Monoclinic Ca5WN4S2 from first principles

Ca5WN4S2 was derived from Ca5WN4O2 (P21/m) by replacing O by S.

VASP relaxed the cell in PBEsol, with PBE PAW potentials (N, S, Ca_sv, W_sv), a 520 eV cutoff, Gaussian smearing of 0.02 eV. That geometry also served for the hybrid HSE06@PBE (GPAW).

Computing times, on virtual CPUs of a shared server
Method | k-points | One run
PBEsol (VASP) | 3×3×3 | not given
HSE06@PBE (GPAW) | 2×2×1 | 4.1 min on 8 CPUs
One run is the wall time to compute the 24-atom cell from scratch, at fixed geometry with those k-points, plus any analysis of its bands, orbitals and charges, which differs between methods.

An atom moved by 0.9 Å as the cell relaxed, so its bonds may not be those that it was built with. A machine-learned potential finds that this structure, once disturbed, distorts and gains at least 65 meV per atom. Spin-orbit coupling is left out of the properties listed below, though the crystal holds W. The formation energy's elemental references include the S8 molecule.

data_Ca5WN4S2
_symmetry_space_group_name_H-M 'P21/m'
_symmetry_Int_Tables_number 11
_cell_length_a 6.24
_cell_length_b 7.415
_cell_length_c 9.241
_cell_angle_alpha 90
_cell_angle_beta 92.29
_cell_angle_gamma 90
loop_
_atom_site_label
_atom_site_fract_x
_atom_site_fract_y
_atom_site_fract_z
N1 0.2899 0.0496 0.2323
N2 0.0004 0.25 0.4696
N3 0.4822 0.25 0.4902
S1 0.1806 0.25 0.8234
S2 0.813 0.25 0.1472
Ca1 0.7172 0.0192 0.3725
Ca2 0.4282 0.25 0.0607
Ca3 0 0 0
Ca4 0.2286 0.75 0.3208
W1 0.246 0.25 0.3543

Method | Band gap (eV) | Formation energy (eV/atom) | Volume per atom (Å³)
PBEsol | 2.05 | −1.364 | 17.80
HSE06@PBE | 3.30 | n/a | n/a

In PBEsol the gap is direct; the valence edge is mainly N p. mBJ in the program VASP has no result, as it failed a test of convergence.

At 0 K, the machine-learned potential PET-OMAD-S finds it unstable, with imaginary vibration at the zone centre (down to 85i cm⁻¹).